Relaxed structures: BaSrZr2O6

In BaSrZr2O6, every Sr atom was replaced by Ca, Sn or Pb. Each began in the structure of BaSrZr2O6, and the atoms and the lattice relaxed within its symmetry.

BaSnZr2O6 (P4/mmm), unstable to distortion according to a learned potential, relaxed in PBEsol (VASP):
{"group": "P4/mmm", "cell": {"a": 5.883, "c": 4.164}, "sites": [["Ba", "1c", 0.5, 0.5, 0], ["O", "2f", 0, 0.5, 0], ["O", "4k", 0.2501, 0.2501, 0.5], ["Sn", "1a", 0, 0, 0], ["Zr", "2e", 0, 0.5, 0.5]]}

BaCaZr2O6 (P4/mmm), held on the lattice of BaSrZr2O6, relaxed in PBEsol (VASP):
{"group": "P4/mmm", "cell": {"a": 5.887, "c": 4.161}, "sites": [["Ba", "1c", 0.5, 0.5, 0], ["Ca", "1a", 0, 0, 0], ["O", "2f", 0, 0.5, 0], ["O", "4k", 0.2458, 0.2458, 0.5], ["Zr", "2e", 0, 0.5, 0.5]]}
